Relaxed structures: Ru2CuAl6

A uniaxial stress strained Ru2CuAl6 along [010]. Positive strain is tensile. Indices refer to the conventional cell of the ordered crystal (C2/c). On the cubic axes of the simpler crystal in which Cu and Ru aren't told apart, [010] is of the type <110>. The atoms and the rest of the lattice relaxed, so that the only stress is the imposed one.

Ru2CuAl6 (C2/c), relaxed in r2SCAN+D3(BJ):
{"group": "C2/c", "cell": {"a": 7.117, "b": 12.294, "c": 7.062, "beta": 109.48}, "sites": [["Al", "8f", 0.122, 0.4185, 0.1242], ["Al", "8f", 0.1265, 0.0858, 0.1254], ["Al", "8f", 0.1268, 0.2488, 0.6258], ["Cu", "4e", 0, 0.0796, 0.75], ["Ru", "4e", 0, 0.2511, 0.25], ["Ru", "4e", 0, 0.4148, 0.75]]}

Ru2CuAl6 (C2/c), relaxed in HSE06:
{"group": "C2/c", "cell": {"a": 7.157, "b": 12.364, "c": 7.118, "beta": 109.72}, "sites": [["Al", "8f", 0.1156, 0.4177, 0.1219], ["Al", "8f", 0.1276, 0.2512, 0.6244], ["Al", "8f", 0.129, 0.0878, 0.1269], ["Cu", "4e", 0, 0.0793, 0.75], ["Ru", "4e", 0, 0.2506, 0.25], ["Ru", "4e", 0, 0.4158, 0.75]]}

Ru2CuAl6 (C2/c), -0.5% uniaxial strain along [010], relaxed in r2SCAN:
{"group": "C2/c", "cell": {"a": 7.165, "b": 12.294, "c": 7.117, "beta": 109.59}, "sites": [["Al", "8f", 0.1217, 0.418, 0.1232], ["Al", "8f", 0.127, 0.2496, 0.6251], ["Al", "8f", 0.1272, 0.0861, 0.1254], ["Cu", "4e", 0, 0.0798, 0.75], ["Ru", "4e", 0, 0.251, 0.25], ["Ru", "4e", 0, 0.4157, 0.75]]}

Ru2CuAl6 (C2/c), -0.5% uniaxial strain along [010], relaxed in PBEsol:
{"group": "C2/c", "cell": {"a": 7.153, "b": 12.269, "c": 7.106, "beta": 109.61}, "sites": [["Al", "8f", 0.1218, 0.4178, 0.1234], ["Al", "8f", 0.1269, 0.2496, 0.6251], ["Al", "8f", 0.1273, 0.0858, 0.1253], ["Cu", "4e", 0, 0.08, 0.75], ["Ru", "4e", 0, 0.2506, 0.25], ["Ru", "4e", 0, 0.4158, 0.75]]}

Ru2CuAl6 (C2/c), -0.5% uniaxial strain along [010], relaxed in r2SCAN+D3(BJ):
{"group": "C2/c", "cell": {"a": 7.132, "b": 12.234, "c": 7.076, "beta": 109.53}, "sites": [["Al", "8f", 0.1231, 0.4182, 0.1235], ["Al", "8f", 0.1267, 0.0859, 0.1251], ["Al", "8f", 0.127, 0.2492, 0.6255], ["Cu", "4e", 0, 0.0797, 0.75], ["Ru", "4e", 0, 0.2513, 0.25], ["Ru", "4e", 0, 0.4156, 0.75]]}

Ru2CuAl6 (C2/c), -0.5% uniaxial strain along [010], relaxed in HSE06:
{"group": "C2/c", "cell": {"a": 7.17, "b": 12.307, "c": 7.131, "beta": 109.72}, "sites": [["Al", "8f", 0.1163, 0.4175, 0.1215], ["Al", "8f", 0.1279, 0.2513, 0.624], ["Al", "8f", 0.1295, 0.0877, 0.1264], ["Cu", "4e", 0, 0.0793, 0.75], ["Ru", "4e", 0, 0.2505, 0.25], ["Ru", "4e", 0, 0.4161, 0.75]]}

Ru2CuAl6 (C2/c), -1% uniaxial strain along [010], relaxed in r2SCAN:
{"group": "C2/c", "cell": {"a": 7.18, "b": 12.233, "c": 7.132, "beta": 109.64}, "sites": [["Al", "8f", 0.123, 0.4178, 0.1224], ["Al", "8f", 0.1272, 0.25, 0.6248], ["Al", "8f", 0.1274, 0.0861, 0.1251], ["Cu", "4e", 0, 0.08, 0.75], ["Ru", "4e", 0, 0.2513, 0.25], ["Ru", "4e", 0, 0.4164, 0.75]]}

Ru2CuAl6 (C2/c), -1% uniaxial strain along [010], relaxed in PBEsol:
{"group": "C2/c", "cell": {"a": 7.167, "b": 12.208, "c": 7.121, "beta": 109.65}, "sites": [["Al", "8f", 0.1229, 0.4176, 0.1226], ["Al", "8f", 0.1272, 0.2499, 0.6247], ["Al", "8f", 0.1275, 0.0858, 0.1249], ["Cu", "4e", 0, 0.0801, 0.75], ["Ru", "4e", 0, 0.2508, 0.25], ["Ru", "4e", 0, 0.4164, 0.75]]}

Ru2CuAl6 (C2/c), -1% uniaxial strain along [010], relaxed in r2SCAN+D3(BJ):
{"group": "C2/c", "cell": {"a": 7.149, "b": 12.173, "c": 7.09, "beta": 109.59}, "sites": [["Al", "8f", 0.125, 0.4179, 0.1226], ["Al", "8f", 0.1267, 0.0861, 0.1249], ["Al", "8f", 0.1271, 0.2499, 0.6253], ["Cu", "4e", 0, 0.0799, 0.75], ["Ru", "4e", 0, 0.2519, 0.25], ["Ru", "4e", 0, 0.4168, 0.75]]}

Ru2CuAl6 (C2/c), -1% uniaxial strain along [010], relaxed in HSE06:
{"group": "C2/c", "cell": {"a": 7.184, "b": 12.245, "c": 7.146, "beta": 109.74}, "sites": [["Al", "8f", 0.1182, 0.4171, 0.1206], ["Al", "8f", 0.128, 0.252, 0.6238], ["Al", "8f", 0.1294, 0.088, 0.1261], ["Cu", "4e", 0, 0.0794, 0.75], ["Ru", "4e", 0, 0.2511, 0.25], ["Ru", "4e", 0, 0.4174, 0.75]]}

Ru2CuAl6 (C2/c), -1.5% uniaxial strain along [010], relaxed in r2SCAN:
{"group": "C2/c", "cell": {"a": 7.2, "b": 12.171, "c": 7.148, "beta": 109.71}, "sites": [["Al", "8f", 0.1262, 0.4173, 0.1209], ["Al", "8f", 0.1268, 0.0868, 0.1252], ["Al", "8f", 0.127, 0.2514, 0.6248], ["Cu", "4e", 0, 0.0803, 0.75], ["Ru", "4e", 0, 0.2527, 0.25], ["Ru", "4e", 0, 0.4188, 0.75]]}

Ru2CuAl6 (C2/c), -1.5% uniaxial strain along [010], relaxed in PBEsol:
{"group": "C2/c", "cell": {"a": 7.184, "b": 12.146, "c": 7.137, "beta": 109.7}, "sites": [["Al", "8f", 0.1248, 0.4173, 0.1217], ["Al", "8f", 0.1273, 0.2506, 0.6245], ["Al", "8f", 0.1275, 0.086, 0.1247], ["Cu", "4e", 0, 0.0803, 0.75], ["Ru", "4e", 0, 0.2515, 0.25], ["Ru", "4e", 0, 0.4176, 0.75]]}

Ru2CuAl6 (C2/c), -1.5% uniaxial strain along [010], relaxed in r2SCAN+D3(BJ):
{"group": "C2/c", "cell": {"a": 7.174, "b": 12.111, "c": 7.109, "beta": 109.7}, "sites": [["Al", "8f", 0.1251, 0.087, 0.1256], ["Al", "8f", 0.1265, 0.2525, 0.6257], ["Al", "8f", 0.1306, 0.4169, 0.1199], ["Cu", "4e", 0, 0.0807, 0.75], ["Ru", "4e", 0, 0.2546, 0.25], ["Ru", "4e", 0, 0.4213, 0.75]]}

Ru2CuAl6 (C2/c), -1.5% uniaxial strain along [010], relaxed in HSE06 (doubtful: the cells may differ in a second way, such as a distortion that only some of them made, so their differences needn't come from the stated change):
{"group": "C2/c", "cell": {"a": 7.208, "b": 12.183, "c": 7.177, "beta": 109.74}, "sites": [["Al", "8f", 0.1245, 0.0905, 0.1297], ["Al", "8f", 0.1257, 0.2622, 0.6264], ["Al", "8f", 0.1371, 0.4096, 0.1083], ["Cu", "4e", 0, 0.0832, 0.75], ["Ru", "4e", 0, 0.2586, 0.25], ["Ru", "4e", 0, 0.4397, 0.75]]}

Ru2CuAl6 (C2/c), -1.5% uniaxial strain along [010], other dimensions held, relaxed in r2SCAN:
{"group": "C2/c", "cell": {"a": 7.152, "b": 12.171, "c": 7.103, "beta": 109.55}, "sites": [["Al", "8f", 0.1248, 0.4178, 0.1222], ["Al", "8f", 0.1267, 0.0861, 0.1249], ["Al", "8f", 0.127, 0.2501, 0.625], ["Cu", "4e", 0, 0.0801, 0.75], ["Ru", "4e", 0, 0.2519, 0.25], ["Ru", "4e", 0, 0.417, 0.75]]}

Ru2CuAl6 (C2/c), -1.5% uniaxial strain along [010], other dimensions held, relaxed in PBEsol:
{"group": "C2/c", "cell": {"a": 7.139, "b": 12.146, "c": 7.092, "beta": 109.57}, "sites": [["Al", "8f", 0.1243, 0.4176, 0.1225], ["Al", "8f", 0.127, 0.2498, 0.6249], ["Al", "8f", 0.1271, 0.0857, 0.1247], ["Cu", "4e", 0, 0.0801, 0.75], ["Ru", "4e", 0, 0.2513, 0.25], ["Ru", "4e", 0, 0.4167, 0.75]]}

Ru2CuAl6 (C2/c), -1.5% uniaxial strain along [010], other dimensions held, relaxed in r2SCAN+D3(BJ):
{"group": "C2/c", "cell": {"a": 7.116, "b": 12.111, "c": 7.061, "beta": 109.49}, "sites": [["Al", "8f", 0.1258, 0.0861, 0.1248], ["Al", "8f", 0.1268, 0.2502, 0.6255], ["Al", "8f", 0.1271, 0.4179, 0.1221], ["Cu", "4e", 0, 0.0801, 0.75], ["Ru", "4e", 0, 0.2528, 0.25], ["Ru", "4e", 0, 0.4177, 0.75]]}

Ru2CuAl6 (C2/c), -1.5% uniaxial strain along [010], other dimensions held, relaxed in HSE06 (doubtful: the cells may differ in a second way, such as a distortion that only some of them made, so their differences needn't come from the stated change):
{"group": "C2/c", "cell": {"a": 7.157, "b": 12.183, "c": 7.117, "beta": 109.72}, "sites": [["Al", "8f", 0.1234, 0.0898, 0.1298], ["Al", "8f", 0.125, 0.2621, 0.6273], ["Al", "8f", 0.1377, 0.4094, 0.1095], ["Cu", "4e", 0, 0.0835, 0.75], ["Ru", "4e", 0, 0.2583, 0.25], ["Ru", "4e", 0, 0.4396, 0.75]]}
